Relaxed structures: ZnGaNO

In ZnGaNO, one Ga atom in 8 was replaced by Ti or Ge. All runs used one cell of 32 atoms, in which the atoms and the lattice relaxed.

ZnGaNO (Pca21), relaxed in r2SCAN+rVV10:
{"group": "Pca2_1", "cell": {"a": 5.546, "b": 6.392, "c": 5.193}, "sites": [["Ga", "4a", 0.0874, 0.6169, 0.0011], ["N", "4a", 0.0904, 0.6187, 0.3697], ["O", "4a", 0.0737, 0.1323, 0.3906], ["Zn", "4a", 0.0794, 0.1334, 0.0007]]}

Ti substituting for Ga in ZnGaNO (Pca21), 1 in 8, relaxed in r2SCAN:
32
Lattice="-5.5916 0.0152 -5.2292 5.5848 0.0027 -5.222 0.0039 -6.4395 -5.2146" pbc="T T T"
O 0.409 -5.563 -13.629
Ga -0.503 -3.976 -13.046
N -0.509 -3.955 -11.127
O -3.205 -5.564 -11.017
O 2.388 -5.581 -11.012
Zn 0.456 -5.535 -10.433
Ga -2.293 -3.98 -10.423
Ga 3.259 -3.971 -10.426
Ga 0.484 -2.447 -10.433
N -2.284 -3.975 -8.502
N 3.299 -3.98 -8.504
N 0.505 -2.45 -8.499
O 0.409 -5.581 -8.399
O -2.394 -0.849 -8.413
Zn -0.456 -0.832 -7.885
Zn -3.232 -5.582 -7.829
Zn 2.352 -5.585 -7.826
Ga -0.486 -3.974 -7.838
Ga -3.263 -2.46 -7.82
Ga 2.311 -2.464 -7.84
N -0.494 -3.95 -5.882
N -3.302 -2.456 -5.901
N 2.271 -2.473 -5.884
O 5.176 -0.855 -5.798
O -0.415 -0.839 -5.793
Zn 0.453 -5.586 -5.212
Ti 0.472 -2.413 -5.235
Zn -2.4 -0.835 -5.214
Zn 3.246 -0.844 -5.217
N 0.519 -2.476 -3.326
O -2.376 -0.863 -3.178
Zn -0.443 -0.851 -2.604

Ti substituting for Ga in ZnGaNO (Pca21), 1 in 8, relaxed in PBEsol:
32
Lattice="-5.5851 0.0155 -5.2295 5.5786 0.0034 -5.2226 0.0037 -6.4272 -5.2144" pbc="T T T"
O 0.412 -5.559 -13.633
Ga -0.501 -3.969 -13.047
N -0.506 -3.952 -11.126
O -3.206 -5.56 -11.021
O 2.381 -5.576 -11.017
Zn 0.456 -5.521 -10.431
Ga -2.293 -3.973 -10.423
Ga 3.256 -3.963 -10.426
Ga 0.482 -2.439 -10.433
N -2.283 -3.972 -8.5
N 3.293 -3.976 -8.503
N 0.503 -2.44 -8.499
O 0.413 -5.577 -8.402
O -2.386 -0.84 -8.417
Zn -0.454 -0.833 -7.883
Zn -3.228 -5.569 -7.828
Zn 2.35 -5.571 -7.825
Ga -0.484 -3.967 -7.835
Ga -3.259 -2.453 -7.821
Ga 2.309 -2.457 -7.838
N -0.489 -3.94 -5.878
N 2.266 -2.465 -5.881
N -3.297 -2.447 -5.9
O -0.415 -0.836 -5.794
O 5.164 -0.846 -5.804
Zn 0.451 -5.57 -5.211
Ti 0.469 -2.402 -5.233
Zn -2.398 -0.837 -5.212
Zn 3.239 -0.847 -5.217
N 0.517 -2.468 -3.329
O -2.369 -0.855 -3.182
Zn -0.44 -0.854 -2.605

Ti substituting for Ga in ZnGaNO (Pca21), 1 in 8, relaxed in r2SCAN+rVV10:
32
Lattice="-5.5769 0.0158 -5.2159 5.5698 0.0028 -5.2084 0.004 -6.4209 -5.2007" pbc="T T T"
O 0.409 -5.548 -13.594
Ga -0.501 -3.965 -13.012
N -0.506 -3.944 -11.097
O 2.38 -5.567 -10.985
O -3.198 -5.548 -10.99
Zn 0.456 -5.519 -10.405
Ga -2.288 -3.969 -10.397
Ga 3.25 -3.961 -10.399
Ga 0.483 -2.438 -10.405
N -2.279 -3.965 -8.479
N 3.29 -3.97 -8.482
N 0.503 -2.44 -8.476
O 0.409 -5.566 -8.378
O -2.387 -0.844 -8.392
Zn -0.457 -0.827 -7.862
Zn -3.225 -5.568 -7.808
Zn 2.344 -5.57 -7.805
Ga -0.484 -3.963 -7.817
Ga -3.254 -2.451 -7.8
Ga 2.306 -2.456 -7.82
N -0.492 -3.941 -5.866
N 2.267 -2.465 -5.869
N -3.293 -2.447 -5.885
O 5.161 -0.852 -5.784
O -0.417 -0.832 -5.78
Zn 0.453 -5.571 -5.197
Ti 0.47 -2.404 -5.223
Zn -2.392 -0.831 -5.199
Zn 3.239 -0.841 -5.203
N 0.517 -2.468 -3.318
O -2.368 -0.859 -3.171
Zn -0.442 -0.848 -2.596

Ge substituting for Ga in ZnGaNO (Pca21), 1 in 8, relaxed in r2SCAN:
32
Lattice="-5.5709 -0.0006 -5.2233 5.5708 0.0023 -5.2231 -0.0018 -6.4318 -5.2221" pbc="T T T"
O 0.405 -5.573 -13.632
Ga -0.5 -3.983 -13.053
N -0.512 -3.968 -11.134
O -3.192 -5.578 -11.016
O 2.391 -5.564 -11.016
Zn 0.456 -5.557 -10.437
Ga -2.294 -3.989 -10.424
Ga 3.256 -3.953 -10.428
Ga 0.48 -2.457 -10.442
N -2.277 -3.977 -8.504
N 3.283 -3.965 -8.508
N 0.5 -2.451 -8.518
O 0.405 -5.571 -8.401
O -2.377 -0.855 -8.409
Zn -0.443 -0.85 -7.858
Zn -3.227 -5.577 -7.829
Zn 2.344 -5.574 -7.831
Ga -0.481 -3.961 -7.839
Ga -3.255 -2.461 -7.83
Ga 2.287 -2.459 -7.836
N -0.475 -3.924 -5.879
N -3.298 -2.453 -5.914
N 2.226 -2.462 -5.878
O -0.358 -0.924 -5.762
O 5.149 -0.855 -5.814
Zn 0.445 -5.594 -5.22
Ge 0.492 -2.471 -5.211
Zn -2.367 -0.858 -5.209
Zn 3.227 -0.843 -5.216
N 0.507 -2.464 -3.348
O -2.38 -0.864 -3.175
Zn -0.447 -0.847 -2.617

Ge substituting for Ga in ZnGaNO (Pca21), 1 in 8, relaxed in PBEsol:
32
Lattice="-5.5671 -0.0009 -5.2249 5.5673 0.0024 -5.2251 -0.0018 -6.4232 -5.224" pbc="T T T"
O 0.409 -5.572 -13.64
Ga -0.498 -3.979 -13.056
N -0.51 -3.968 -11.137
O -3.194 -5.577 -11.024
O 2.385 -5.563 -11.024
Zn 0.456 -5.547 -10.438
Ga -2.293 -3.985 -10.427
Ga 3.253 -3.95 -10.431
Ga 0.479 -2.453 -10.445
N -2.277 -3.976 -8.506
N 3.279 -3.964 -8.51
N 0.499 -2.445 -8.519
O 0.409 -5.571 -8.408
O -2.371 -0.848 -8.414
Zn -0.442 -0.852 -7.859
Zn -3.224 -5.567 -7.83
Zn 2.343 -5.564 -7.832
Ga -0.479 -3.958 -7.841
Ga -3.252 -2.456 -7.832
Ga 2.287 -2.454 -7.838
N -0.474 -3.926 -5.881
N 2.231 -2.454 -5.88
N -3.294 -2.447 -5.915
O -0.366 -0.911 -5.77
O 5.142 -0.847 -5.819
Zn 0.445 -5.584 -5.22
Ge 0.489 -2.464 -5.213
Zn -2.367 -0.86 -5.209
Zn 3.225 -0.844 -5.216
N 0.505 -2.456 -3.345
O -2.374 -0.856 -3.18
Zn -0.447 -0.849 -2.617

Ge substituting for Ga in ZnGaNO (Pca21), 1 in 8, relaxed in r2SCAN+rVV10:
32
Lattice="-5.556 -0.0006 -5.2104 5.5558 0.0025 -5.2102 -0.0019 -6.4131 -5.2092" pbc="T T T"
O 0.405 -5.558 -13.6
Ga -0.498 -3.972 -13.021
N -0.51 -3.958 -11.107
O -3.185 -5.563 -10.99
O 2.383 -5.549 -10.991
Zn 0.455 -5.542 -10.41
Ga -2.289 -3.978 -10.399
Ga 3.247 -3.943 -10.403
Ga 0.479 -2.449 -10.416
N -2.272 -3.967 -8.483
N 3.273 -3.955 -8.487
N 0.498 -2.442 -8.496
O 0.405 -5.557 -8.382
O -2.37 -0.851 -8.389
Zn -3.22 -5.562 -7.808
Zn 2.336 -5.559 -7.81
Ga -0.479 -3.951 -7.82
Ga -3.247 -2.453 -7.81
Ga 2.282 -2.451 -7.817
Zn -0.444 -0.846 -7.836
N -0.474 -3.914 -5.865
N 2.222 -2.454 -5.864
N -3.289 -2.444 -5.899
O 5.134 -0.851 -5.8
O -0.359 -0.918 -5.749
Zn 0.444 -5.579 -5.206
Ge 0.49 -2.462 -5.198
Zn -2.358 -0.854 -5.195
Zn 3.219 -0.84 -5.202
N 0.505 -2.455 -3.34
O -2.372 -0.86 -3.168
Zn -0.447 -0.844 -2.609
